Relaxed structures: Sc2GaAlO6

In Sc2GaAlO6, one Ga atom in 4 was replaced by Si, Zn or Sn. All runs used one cell of 40 atoms, in which the atoms and the lattice relaxed.

Si substituting for Ga in Sc2GaAlO6 (R3), 1 in 4, spin-polarized, relaxed in r2SCAN:
{"group": "R3", "cell": {"a": 10.121, "c": 13.831}, "sites": [["Al", "3a", 0, 0, 0.3467], ["Al", "9b", 0.0024, 0.5007, 0.3474], ["Ga", "9b", 0.1673, 0.3347, 0.9829], ["O", "9b", 0.0032, 0.6845, 0.0797], ["O", "9b", 0.0041, 0.1885, 0.0801], ["O", "9b", 0.0094, 0.1491, 0.7414], ["O", "9b", 0.0178, 0.8555, 0.5937], ["O", "9b", 0.0224, 0.3398, 0.5882], ["O", "9b", 0.1509, 0.1465, 0.2552], ["O", "9b", 0.1565, 0.6837, 0.5882], ["O", "9b", 0.1721, 0.0218, 0.4127], ["Sc", "3a", 0, 0, 0.1385], ["Sc", "3a", 0, 0, 0.8623], ["Sc", "9b", 0.0013, 0.4991, 0.1381], ["Sc", "9b", 0.1663, 0.8302, 0.1913], ["Si", "3a", 0, 0, 0.6557]]}

Si substituting for Ga in Sc2GaAlO6 (R3), 1 in 4, spin-polarized, relaxed in PBEsol:
{"group": "R3", "cell": {"a": 10.124, "c": 13.769}, "sites": [["Al", "3a", 0, 0, 0.3469], ["Al", "9b", 0.0025, 0.501, 0.3477], ["Ga", "9b", 0.1672, 0.3349, 0.9824], ["O", "9b", 0.0035, 0.6842, 0.0805], ["O", "9b", 0.0044, 0.1886, 0.0805], ["O", "9b", 0.0091, 0.1487, 0.7419], ["O", "9b", 0.0174, 0.8547, 0.5931], ["O", "9b", 0.0223, 0.3389, 0.5876], ["O", "9b", 0.1503, 0.1467, 0.2548], ["O", "9b", 0.1571, 0.6842, 0.5879], ["O", "9b", 0.1723, 0.0214, 0.4132], ["Sc", "3a", 0, 0, 0.1384], ["Sc", "3a", 0, 0, 0.8628], ["Sc", "9b", 0.0009, 0.4986, 0.138], ["Sc", "9b", 0.1665, 0.8305, 0.191], ["Si", "3a", 0, 0, 0.6555]]}

Zn substituting for Ga in Sc2GaAlO6 (R3), 1 in 4, spin-polarized, relaxed in r2SCAN:
{"group": "R3", "cell": {"a": 10.217, "c": 13.767}, "sites": [["Al", "3a", 0, 0, 0.3483], ["Al", "9b", 0.1667, 0.8321, 0.681], ["Ga", "9b", 0.0001, 0.5001, 0.6484], ["O", "9b", 0.0056, 0.1865, 0.0802], ["O", "9b", 0.0066, 0.6883, 0.0801], ["O", "9b", 0.0175, 0.1658, 0.7491], ["O", "9b", 0.0217, 0.3395, 0.5888], ["O", "9b", 0.0227, 0.8324, 0.5882], ["O", "9b", 0.1509, 0.1448, 0.2555], ["O", "9b", 0.1621, 0.6816, 0.5888], ["O", "9b", 0.172, 0.0201, 0.4141], ["Sc", "3a", 0, 0, 0.1378], ["Sc", "3a", 0, 0, 0.8559], ["Sc", "9b", 0.0005, 0.4997, 0.8585], ["Sc", "9b", 0.001, 0.5017, 0.1379], ["Zn", "3a", 0, 0, 0.6464]]}

Zn substituting for Ga in Sc2GaAlO6 (R3), 1 in 4, spin-polarized, relaxed in PBEsol:
{"group": "R3", "cell": {"a": 10.215, "c": 13.715}, "sites": [["Al", "3a", 0, 0, 0.3485], ["Al", "9b", 0.1668, 0.8324, 0.6813], ["Ga", "9b", 0.0001, 0.5002, 0.6479], ["O", "9b", 0.006, 0.1866, 0.0808], ["O", "9b", 0.0067, 0.6881, 0.0807], ["O", "9b", 0.0169, 0.1653, 0.7496], ["O", "9b", 0.0215, 0.3389, 0.5884], ["O", "9b", 0.0227, 0.832, 0.5878], ["O", "9b", 0.1503, 0.145, 0.2551], ["O", "9b", 0.1628, 0.6822, 0.5885], ["O", "9b", 0.1724, 0.0202, 0.4147], ["Sc", "3a", 0, 0, 0.1376], ["Sc", "3a", 0, 0, 0.8553], ["Sc", "9b", 0.0003, 0.4998, 0.8583], ["Sc", "9b", 0.001, 0.5016, 0.1377], ["Zn", "3a", 0, 0, 0.6456]]}

Sn substituting for Ga in Sc2GaAlO6 (R3), 1 in 4, spin-polarized, relaxed in r2SCAN:
{"group": "R3", "cell": {"a": 10.31, "c": 13.772}, "sites": [["Al", "3a", 0, 0, 0.3503], ["Al", "9b", 0.169, 0.8275, 0.6818], ["Ga", "9b", 0.0003, 0.4996, 0.6473], ["O", "9b", 0.0053, 0.1849, 0.0812], ["O", "9b", 0.0087, 0.6919, 0.0804], ["O", "9b", 0.0197, 0.1667, 0.747], ["O", "9b", 0.0213, 0.8128, 0.5876], ["O", "9b", 0.0232, 0.3391, 0.5895], ["O", "9b", 0.1507, 0.1424, 0.2565], ["O", "9b", 0.1653, 0.678, 0.59], ["O", "9b", 0.1711, 0.0175, 0.4164], ["Sc", "3a", 0, 0, 0.1385], ["Sc", "3a", 0, 0, 0.858], ["Sc", "9b", 0.0061, 0.5009, 0.8568], ["Sc", "9b", 0.1648, 0.8291, 0.4707], ["Sn", "3a", 0, 0, 0.6371]]}

Sn substituting for Ga in Sc2GaAlO6 (R3), 1 in 4, spin-polarized, relaxed in PBEsol:
{"group": "R3", "cell": {"a": 10.303, "c": 13.74}, "sites": [["Al", "3a", 0, 0, 0.3502], ["Al", "9b", 0.1691, 0.8279, 0.682], ["Ga", "9b", 0, 0.4996, 0.6468], ["O", "9b", 0.0059, 0.1849, 0.0816], ["O", "9b", 0.0088, 0.6911, 0.0805], ["O", "9b", 0.02, 0.1672, 0.7486], ["O", "9b", 0.0214, 0.8136, 0.5868], ["O", "9b", 0.0226, 0.3379, 0.5894], ["O", "9b", 0.1501, 0.1426, 0.2559], ["O", "9b", 0.1657, 0.679, 0.5897], ["O", "9b", 0.1713, 0.0177, 0.4169], ["Sc", "3a", 0, 0, 0.1384], ["Sc", "3a", 0, 0, 0.8581], ["Sc", "9b", 0.0059, 0.5009, 0.8562], ["Sc", "9b", 0.1651, 0.8294, 0.4707], ["Sn", "3a", 0, 0, 0.6376]]}
